Relaxed structures: Ti5Pt5Ge3Si2

The amount of Hf in Ti5Pt5Ge3Si2 was varied, by putting it in place of one Ti atom (site 5 of 5) in cells of 45 and 15 atoms. In each cell the atoms and the lattice relaxed.

Ti5Pt5Ge3Si2 (R3m), relaxed in HSE06:
{"group": "R3m", "cell": {"a": 4.169, "c": 51.102}, "sites": [["Ge", "3a", 0, 0, 0.2998], ["Ge", "3a", 0, 0, 0.5001], ["Ge", "3a", 0, 0, 0.7004], ["Pt", "3a", 0, 0, 0.1493], ["Pt", "3a", 0, 0, 0.35], ["Pt", "3a", 0, 0, 0.5506], ["Pt", "3a", 0, 0, 0.7509], ["Pt", "3a", 0, 0, 0.949], ["Si", "3a", 0, 0, 0.1001], ["Si", "3a", 0, 0, 0.8998], ["Ti", "3a", 0, 0, 0.2001], ["Ti", "3a", 0, 0, 0.4005], ["Ti", "3a", 0, 0, 0.5997], ["Ti", "3a", 0, 0, 0.8], ["Ti", "3a", 0, 0, 0.9997]]}

Ti5Pt5Ge3Si2 (R3m), relaxed in r2SCANh+SOC:
{"group": "R3m", "cell": {"a": 4.167, "c": 51.084}, "sites": [["Ge", "3a", 0, 0, 0.2998], ["Ge", "3a", 0, 0, 0.5001], ["Ge", "3a", 0, 0, 0.7003], ["Pt", "3a", 0, 0, 0.1493], ["Pt", "3a", 0, 0, 0.35], ["Pt", "3a", 0, 0, 0.5506], ["Pt", "3a", 0, 0, 0.7509], ["Pt", "3a", 0, 0, 0.949], ["Si", "3a", 0, 0, 0.1001], ["Si", "3a", 0, 0, 0.8998], ["Ti", "3a", 0, 0, 0.2001], ["Ti", "3a", 0, 0, 0.4004], ["Ti", "3a", 0, 0, 0.5997], ["Ti", "3a", 0, 0, 0.8], ["Ti", "3a", 0, 0, 0.9997]]}

Hf substituting for Ti (site 5 of 5) in Ti5Pt5Ge3Si2 (R3m), 6.67% Hf, relaxed in HSE06:
45
Lattice="0 -7.2386 -0.0004 6.2688 3.6193 -0.0004 -2.0912 1.2074 17.0765" pbc="T T T"
Pt 0 -4.826 0.785
Pt 2.089 -1.206 0.843
Pt 4.179 2.413 0.843
Ge 0 -2.394 1.708
Ge 4.163 -2.422 1.708
Ge 2.106 1.197 1.708
Hf 0 -4.825 3.432
Ti 2.089 -1.206 3.44
Ti 4.179 2.413 3.44
Pt 0 -2.354 4.34
Pt 4.128 -2.442 4.34
Pt 2.14 1.177 4.341
Si 2.084 -3.622 5.162
Si 0 0.006 5.162
Si 4.184 -0.003 5.162
Ti -0.001 -2.407 6.847
Ti 4.174 -2.415 6.847
Ti 2.093 1.204 6.847
Pt 2.087 -3.62 7.666
Pt -0.001 0.002 7.666
Pt 4.18 -0.001 7.666
Ge -0.001 -4.825 8.552
Ge 2.089 -1.206 8.553
Ge 4.179 2.413 8.553
Ti 2.088 -3.619 10.26
Ti -0.001 0.001 10.26
Ti 4.178 0 10.26
Pt -0.001 -4.825 11.131
Pt 2.089 -1.206 11.131
Pt 4.178 2.413 11.131
Si 0 -2.412 11.939
Si 4.178 -2.413 11.938
Si 2.088 1.207 11.939
Ti -0.003 -4.824 13.64
Ti 2.089 -1.205 13.639
Ti 4.178 2.412 13.639
Pt 0.002 -2.41 14.451
Pt 4.178 -2.417 14.451
Pt 2.084 1.209 14.451
Ge 2.088 -3.619 15.346
Ge -0.001 0.001 15.347
Ge 4.178 0.001 15.316
Ti -0.001 -2.412 17.044
Ti 4.177 -2.412 17.044
Ti 2.087 1.208 17.044

Hf substituting for Ti (site 5 of 5) in Ti5Pt5Ge3Si2 (R3m), 6.67% Hf, relaxed in PBEsol:
45
Lattice="0 -7.2257 -0.0007 6.2577 3.6128 -0.0007 -2.0888 1.206 17.0483" pbc="T T T"
Pt 0 -4.817 0.789
Pt 2.086 -1.204 0.842
Pt 4.172 2.409 0.842
Ge 0 -2.39 1.706
Ge 4.156 -2.418 1.705
Ge 2.102 1.195 1.706
Hf -0.001 -4.817 3.424
Ti 2.085 -1.204 3.43
Ti 4.171 2.409 3.43
Pt -0.001 -2.355 4.333
Pt 4.125 -2.435 4.332
Pt 2.131 1.178 4.333
Si 2.081 -3.615 5.15
Si -0.001 0.006 5.151
Si 4.176 -0.002 5.15
Ti -0.002 -2.404 6.837
Ti 4.167 -2.41 6.837
Ti 2.088 1.203 6.837
Pt 2.083 -3.613 7.65
Pt -0.001 0.002 7.651
Pt 4.172 0 7.65
Ge -0.001 -4.816 8.539
Ge 2.085 -1.204 8.54
Ge 4.171 2.409 8.54
Ti 2.083 -3.612 10.241
Ti -0.002 0.002 10.242
Ti 4.17 0.001 10.242
Pt -0.002 -4.816 11.115
Pt 2.084 -1.203 11.115
Pt 4.17 2.409 11.115
Si -0.001 -2.407 11.917
Si 4.17 -2.408 11.916
Si 2.084 1.205 11.917
Ti -0.004 -4.815 13.619
Ti 2.084 -1.202 13.619
Ti 4.169 2.409 13.619
Pt 0.001 -2.405 14.426
Pt 4.169 -2.412 14.425
Pt 2.08 1.208 14.425
Ge 2.084 -3.612 15.322
Ge -0.002 0.001 15.323
Ge 4.169 0.001 15.293
Ti -0.002 -2.406 17.016
Ti 4.168 -2.408 17.015
Ti 2.081 1.207 17.016

Hf substituting for Ti (site 5 of 5) in Ti5Pt5Ge3Si2 (R3m), 6.67% Hf, relaxed in r2SCAN:
45
Lattice="0 -7.259 -0.0005 6.2865 3.6295 -0.0005 -2.0975 1.211 17.1272" pbc="T T T"
Pt 0 -4.839 0.792
Pt 2.095 -1.21 0.846
Pt 4.191 2.42 0.846
Ge 0 -2.402 1.714
Ge 4.175 -2.429 1.713
Ge 2.111 1.201 1.714
Hf -0.001 -4.839 3.441
Ti 2.095 -1.209 3.448
Ti 4.19 2.42 3.448
Pt 0 -2.365 4.354
Pt 4.144 -2.446 4.353
Pt 2.142 1.183 4.354
Si 2.091 -3.632 5.174
Si 0 0.005 5.175
Si 4.195 -0.002 5.174
Ti -0.001 -2.415 6.868
Ti 4.186 -2.421 6.868
Ti 2.098 1.208 6.868
Pt 2.093 -3.63 7.685
Pt -0.001 0.002 7.685
Pt 4.192 0 7.685
Ge -0.001 -4.839 8.578
Ge 2.095 -1.209 8.579
Ge 4.19 2.42 8.579
Ti 2.094 -3.629 10.289
Ti -0.001 0.001 10.289
Ti 4.19 0.001 10.289
Pt -0.001 -4.839 11.167
Pt 2.094 -1.209 11.166
Pt 4.19 2.42 11.166
Si -0.001 -2.419 11.974
Si 4.19 -2.42 11.974
Si 2.094 1.211 11.974
Ti -0.003 -4.838 13.681
Ti 2.095 -1.208 13.681
Ti 4.189 2.419 13.681
Pt 0.002 -2.416 14.492
Pt 4.189 -2.423 14.492
Pt 2.09 1.213 14.492
Ge 2.094 -3.629 15.393
Ge -0.002 0.001 15.394
Ge 4.189 0.001 15.365
Ti -0.001 -2.418 17.095
Ti 4.189 -2.419 17.094
Ti 2.092 1.212 17.095

Hf substituting for Ti (site 5 of 5) in Ti5Pt5Ge3Si2 (R3m), 6.67% Hf, relaxed in r2SCANh+SOC:
45
Lattice="0.0001 -7.2347 -0.0001 6.2655 3.6172 -0.0001 -2.0888 1.206 17.0648" pbc="T T T"
Pt 0 -4.823 0.787
Pt 2.089 -1.206 0.843
Pt 4.177 2.412 0.843
Ge 0 -2.393 1.706
Ge 4.161 -2.421 1.706
Ge 2.104 1.197 1.706
Hf 0 -4.823 3.429
Ti 2.089 -1.206 3.437
Ti 4.177 2.411 3.437
Pt 0 -2.356 4.337
Pt 4.129 -2.439 4.337
Pt 2.136 1.178 4.337
Si 2.085 -3.62 5.157
Si 0 0.005 5.157
Si 4.181 -0.002 5.157
Ti 0 -2.407 6.844
Ti 4.173 -2.414 6.843
Ti 2.093 1.203 6.844
Pt 2.087 -3.618 7.659
Pt 0 0.002 7.66
Pt 4.178 -0.001 7.659
Ge 0 -4.823 8.546
Ge 2.088 -1.206 8.546
Ge 4.177 2.412 8.546
Ti 2.088 -3.618 10.252
Ti 0 0.001 10.252
Ti 4.177 0 10.253
Pt 0 -4.823 11.125
Pt 2.089 -1.206 11.124
Pt 4.177 2.411 11.124
Si 0 -2.411 11.932
Si 4.177 -2.412 11.932
Si 2.088 1.206 11.932
Ti -0.001 -4.822 13.632
Ti 2.089 -1.205 13.632
Ti 4.177 2.41 13.632
Pt 0.003 -2.409 14.442
Pt 4.177 -2.416 14.442
Pt 2.085 1.208 14.442
Ge 2.088 -3.617 15.337
Ge 0 0 15.337
Ge 4.177 0 15.308
Ti 0 -2.411 17.034
Ti 4.177 -2.412 17.034
Ti 2.088 1.206 17.034

Hf substituting for Ti (site 5 of 5) in Ti5Pt5Ge3Si2 (R3m), 20% Hf, relaxed in HSE06:
15
Lattice="2.0996 3.6366 0 2.0996 -3.6366 0 2.0996 -1.2122 -17.1642" pbc="T T T"
Pt 4.199 -2.424 -16.4
Ge 4.199 0 -15.489
Hf 4.199 -2.424 -13.715
Pt 4.199 0 -12.734
Si 2.1 -1.212 -11.918
Ti 4.199 0 -10.242
Pt 2.1 -1.212 -9.421
Ge 2.1 1.212 -8.549
Ti 2.1 -1.212 -6.835
Pt 2.1 1.212 -5.972
Si 4.199 0 -5.173
Ti 2.1 1.212 -3.467
Pt 4.199 0 -2.661
Ge 2.1 -1.212 -1.793
Ti 4.199 0 -0.072

Hf substituting for Ti (site 5 of 5) in Ti5Pt5Ge3Si2 (R3m), 20% Hf, relaxed in PBEsol:
15
Lattice="2.095 3.6287 0 2.095 -3.6287 0 2.095 -1.2096 -17.1327" pbc="T T T"
Pt 4.19 -2.419 -16.363
Ge 4.19 0 -15.461
Hf 4.19 -2.419 -13.696
Pt 4.19 0 -12.718
Si 2.095 -1.21 -11.899
Ti 4.19 0 -10.222
Pt 2.095 -1.21 -9.408
Ge 2.095 1.21 -8.532
Ti 2.095 -1.21 -6.823
Pt 2.095 1.21 -5.958
Si 4.19 0 -5.164
Ti 2.095 1.21 -3.457
Pt 4.19 0 -2.657
Ge 2.095 -1.21 -1.785
Ti 4.19 0 -0.069

Hf substituting for Ti (site 5 of 5) in Ti5Pt5Ge3Si2 (R3m), 20% Hf, relaxed in r2SCAN:
15
Lattice="2.1047 3.6455 0 2.1047 -3.6455 0 2.1047 -1.2152 -17.2109" pbc="T T T"
Pt 4.209 -2.43 -16.438
Ge 4.209 0 -15.531
Hf 4.209 -2.43 -13.754
Pt 4.209 0 -12.774
Si 2.105 -1.215 -11.955
Ti 4.209 0 -10.271
Pt 2.105 -1.215 -9.453
Ge 2.105 1.215 -8.572
Ti 2.105 -1.215 -6.856
Pt 2.105 1.215 -5.986
Si 4.209 0 -5.186
Ti 2.105 1.215 -3.474
Pt 4.209 0 -2.669
Ge 2.105 -1.215 -1.792
Ti 4.209 0 -0.07

Hf substituting for Ti (site 5 of 5) in Ti5Pt5Ge3Si2 (R3m), 20% Hf, relaxed in r2SCANh+SOC:
15
Lattice="2.0977 3.6333 0 2.0977 -3.6333 0 2.0977 -1.2111 -17.154" pbc="T T T"
Pt 4.195 -2.422 -16.385
Ge 4.195 0 -15.48
Hf 4.195 -2.422 -13.708
Pt 4.195 0 -12.731
Si 2.098 -1.211 -11.913
Ti 4.195 0 -10.237
Pt 2.098 -1.211 -9.419
Ge 2.098 1.211 -8.544
Ti 2.098 -1.211 -6.833
Pt 2.098 1.211 -5.968
Si 4.195 0 -5.167
Ti 2.098 1.211 -3.463
Pt 4.195 0 -2.658
Ge 2.098 -1.211 -1.788
Ti 4.195 0 -0.07
